Relaxed structures: WMoSe2Te2

One point defect at a time was put into WMoSe2Te2: Se-on-Mo antisite; W-on-Te antisite (next to 3 Mo); Mo interstitial. The perfect cell has 24 atoms. Its lattice was held, and the atoms relaxed.

A neutral Se-on-Mo antisite in WMoSe2Te2 (P3m1), 24-atom cell, spin-polarized, relaxed in rev-vdW-DF2 (VASP):
24
Lattice="3.4179 -5.9201 0 -6.8359 0 0 0 0 -13.5475" pbc="T T T"
Te -1.708 -4.967 -11.985
Te 1.703 -4.967 -11.985
Te -3.421 -2.022 -11.966
Te -0.003 -2.012 -11.98
W -3.421 -3.998 -10.096
W -0.003 -3.988 -10.095
W -5.131 -1.02 -10.099
W -1.71 -1.02 -10.099
Se -1.712 -4.972 -8.461
Se 1.706 -4.972 -8.461
Se -3.421 -2.019 -8.474
Se -0.003 -2.011 -8.47
Te -5.008 -1.017 -5.296
Te -1.834 -1.017 -5.296
Te -0.003 -3.991 -5.24
Te -3.421 -4.02 -5.146
Mo -1.652 -5.016 -3.301
Mo 1.647 -5.016 -3.301
Mo -3.421 -2.041 -3.276
Se -0.003 -1.138 -3.127
Se -0.003 -3.923 -1.772
Se -3.421 -4.004 -1.695
Se -4.9 -0.962 -1.511
Se -1.941 -0.962 -1.511

A neutral Mo interstitial in WMoSe2Te2 (P3m1), 24-atom cell, relaxed in rev-vdW-DF2 (VASP):
{"group": "P3m1", "cell": {"a": 6.836, "c": 13.547}, "sites": [["Mo", "1b", "1/3", "2/3", 0.5101], ["Mo", "1c", "2/3", "1/3", 0.2375], ["Mo", "3d", 0.1619, 0.3238, 0.2304], ["Se", "1a", 0, 0, 0.1085], ["Se", "1c", "2/3", "1/3", 0.628], ["Se", "3d", 0.171, 0.3419, 0.636], ["Se", "3d", 0.5014, 0.0029, 0.1151], ["Te", "1a", 0, 0, 0.373], ["Te", "1c", "2/3", "1/3", 0.8987], ["Te", "3d", 0.0128, 0.5064, 0.37], ["Te", "3d", 0.1659, 0.3319, 0.8917], ["W", "1a", 0, 0, 0.7505], ["W", "3d", 0.5067, 0.0134, 0.7556]]}
